Relaxed structures: Sn2Ge3Te5

The amount of Ga in Sn2Ge3Te5 was varied, by putting it in place of one Ge atom (site 1 of 3) in cells of 40 and 20 atoms. In each cell the atoms and the lattice relaxed.

Sn2Ge3Te5 (R3m), relaxed in r2SCAN+rVV10+SOC:
{"group": "R3m", "cell": {"a": 4.283, "c": 54.989}, "sites": [["Ge", "3a", 0, 0, 0.1975], ["Ge", "3a", 0, 0, 0.801], ["Ge", "3a", 0, 0, 0.9992], ["Sn", "3a", 0, 0, 0.4002], ["Sn", "3a", 0, 0, 0.5985], ["Te", "3a", 0, 0, 0.1084], ["Te", "3a", 0, 0, 0.3067], ["Te", "3a", 0, 0, 0.505], ["Te", "3a", 0, 0, 0.703], ["Te", "3a", 0, 0, 0.9014]]}

Ga substituting for Ge (site 1 of 3) in Sn2Ge3Te5 (R3m), 8.33% Ga, relaxed in r2SCAN+rVV10:
{"group": "R3m", "cell": {"a": 8.528, "c": 55.136}, "sites": [["Ga", "3a", 0, 0, 0.0013], ["Ge", "3a", 0, 0, 0.1984], ["Ge", "3a", 0, 0, 0.8013], ["Ge", "9b", 0.0002, 0.5001, 0.1977], ["Ge", "9b", 0.0004, 0.5002, 0.8011], ["Ge", "9b", 0.1687, 0.3375, 0.3316], ["Sn", "3a", 0, 0, 0.4003], ["Sn", "3a", 0, 0, 0.6004], ["Sn", "9b", 0.0004, 0.5002, 0.4001], ["Sn", "9b", 0.1672, 0.3344, 0.9318], ["Te", "3a", 0, 0, 0.1083], ["Te", "3a", 0, 0, 0.3062], ["Te", "3a", 0, 0, 0.5049], ["Te", "3a", 0, 0, 0.7027], ["Te", "3a", 0, 0, 0.9014], ["Te", "9b", 0.0014, 0.5007, 0.3058], ["Te", "9b", 0.1668, 0.3335, 0.4419], ["Te", "9b", 0.1668, 0.3337, 0.0365], ["Te", "9b", 0.1669, 0.3339, 0.8384], ["Te", "9b", 0.1673, 0.3345, 0.2347]]}

Ga substituting for Ge (site 1 of 3) in Sn2Ge3Te5 (R3m), 8.33% Ga, relaxed in rVV10:
{"group": "R3m", "cell": {"a": 8.735, "c": 56.509}, "sites": [["Ga", "3a", 0, 0, 0.9987], ["Ge", "3a", 0, 0, 0.1989], ["Ge", "3a", 0, 0, 0.8015], ["Ge", "9b", 0.0045, 0.5022, 0.002], ["Ge", "9b", 0.1669, 0.3338, 0.1357], ["Ge", "9b", 0.167, 0.3341, 0.5325], ["Sn", "3a", 0, 0, 0.3994], ["Sn", "3a", 0, 0, 0.5996], ["Sn", "9b", 0.0011, 0.5006, 0.4017], ["Sn", "9b", 0.167, 0.3339, 0.9334], ["Te", "3a", 0, 0, 0.0983], ["Te", "3a", 0, 0, 0.297], ["Te", "3a", 0, 0, 0.4949], ["Te", "3a", 0, 0, 0.6937], ["Te", "3a", 0, 0, 0.8918], ["Te", "9b", 0.0007, 0.5003, 0.8915], ["Te", "9b", 0.0009, 0.5004, 0.4947], ["Te", "9b", 0.0015, 0.5007, 0.0984], ["Te", "9b", 0.0021, 0.5011, 0.2964], ["Te", "9b", 0.1679, 0.3358, 0.0277]]}

Ga substituting for Ge (site 1 of 3) in Sn2Ge3Te5 (R3m), 16.7% Ga, relaxed in r2SCAN+rVV10:
20
Lattice="-4.2624 0 0 2.1312 -3.6914 0 0 2.4609 36.3837" pbc="T T T"
Ga 0 0 0.122
Te 0 -2.461 1.614
Sn -2.131 -1.23 3.634
Te 0 0 5.436
Ge 0 -2.461 7.3
Te -2.131 -1.23 8.829
Ge 0 0 10.758
Te 0 -2.461 12.257
Sn -2.131 -1.23 14.444
Te 0 0 16.17
Ge 0 -2.461 18.155
Te -2.131 -1.23 19.62
Sn 0 0 21.868
Te -2.131 1.23 23.563
Ge -2.131 -1.23 25.603
Te 0 0 27.038
Ge -2.131 1.23 29.1
Te -2.131 -1.23 30.531
Sn 0 0 32.822
Te -2.131 1.23 34.49

Ga substituting for Ge (site 1 of 3) in Sn2Ge3Te5 (R3m), 16.7% Ga, relaxed in rVV10:
20
Lattice="-4.3676 0 0 2.1838 -3.7825 0 0 2.5216 37.3769" pbc="T T T"
Ga 0 0 0.15
Te 0 -2.522 1.691
Sn -2.184 -1.261 3.753
Te 0 0 5.582
Ge 0 -2.522 7.519
Te -2.184 -1.261 9.067
Ge 0 0 11.088
Te 0 -2.522 12.599
Sn -2.184 -1.261 14.867
Te 0 0 16.6
Ge 0 -2.522 18.674
Te -2.184 -1.261 20.145
Sn 0 0 22.461
Te -2.184 1.261 24.17
Ge -2.184 -1.261 26.289
Te 0 0 27.745
Ge -2.184 1.261 29.893
Te -2.184 -1.261 31.341
Sn 0 0 33.708
Te -2.184 1.261 35.386

Ga substituting for Ge (site 1 of 3) in Sn2Ge3Te5 (R3m), 16.7% Ga, relaxed in r2SCAN+rVV10+SOC:
20
Lattice="-4.2627 0 0 2.1313 -3.6916 0 0 2.461 36.458" pbc="T T T"
Ga 0 0 0.127
Te 0 -2.461 1.621
Sn -2.131 -1.231 3.646
Te 0 0 5.448
Ge 0 -2.461 7.317
Te -2.131 -1.231 8.843
Ge 0 0 10.78
Te 0 -2.461 12.276
Sn -2.131 -1.231 14.473
Te 0 0 16.195
Ge 0 -2.461 18.193
Te -2.131 -1.231 19.652
Sn 0 0 21.915
Te -2.131 1.231 23.606
Ge -2.131 -1.231 25.658
Te 0 0 27.089
Ge -2.131 1.231 29.163
Te -2.131 -1.231 30.59
Sn 0 0 32.896
Te -2.131 1.231 34.565
